Trigonal BaAl2TiO6 from first principles

This crystal was built from BaB2TiO6 (R-3) by replacing B by Al.

How was it computed?
Structure relaxed by PBE in the program VASP. Also run on that structure: r2SCAN (VASP). Relaxed separately: the machine-learned potential MACE-MPA-0.

Computing times, on virtual CPUs of a shared server
Method | k-points | One run
PBE (VASP) | 6×6×6 | 2.5 min on 1 CPU
r2SCAN (VASP) | 6×6×6 | 2.8 min on 4 CPUs
MACE-MPA-0 | n/a | under 1 s on 1 CPU
One run is the wall time to compute the 10-atom cell from scratch, at fixed geometry with those k-points, plus any analysis of its bands, orbitals and charges, which differs between methods.

An atom moved by 1.1 Å as the cell relaxed, so its bonds may not be those that it was built with.

Where are the atoms?
{"space_group": "R-3 (No. 148, hexagonal axes)", "abc_angstrom": [5.029, 5.029, 18.993], "angles": [90, 90, 120], "sites": [["Al", "6c", 0, 0, 0.173], ["O", "18f", 0.3289, 0.0047, 0.1138], ["Ti", "3b", 0, 0, 0.5], ["Ba", "3a", 0, 0, 0]]}

Ti has 6 O at 1.98 Å.

What does the calculation predict?
Band gap (eV): PBE gives 3.22, r2SCAN gives 3.72
Formation energy (eV/atom): PBE gives −3.002, MACE-MPA-0 gives −3.125
Volume per atom (Å³): PBE gives 13.87, MACE-MPA-0 gives 13.97
Bulk modulus (GPa): PBE gives 109, MACE-MPA-0 gives 104
Harmonic-mean electron mass (m_e): PBE gives 2.401
Shear modulus (GPa): PBE gives 52, MACE-MPA-0 gives 43
Debye temperature from elasticity (K): PBE gives 499, MACE-MPA-0 gives 456

In PBE the valence edge is mainly O p; the conduction edge is mainly Ti d.

What is known of its stability?
At 0 K, PBE finds no imaginary vibration at the zone centre.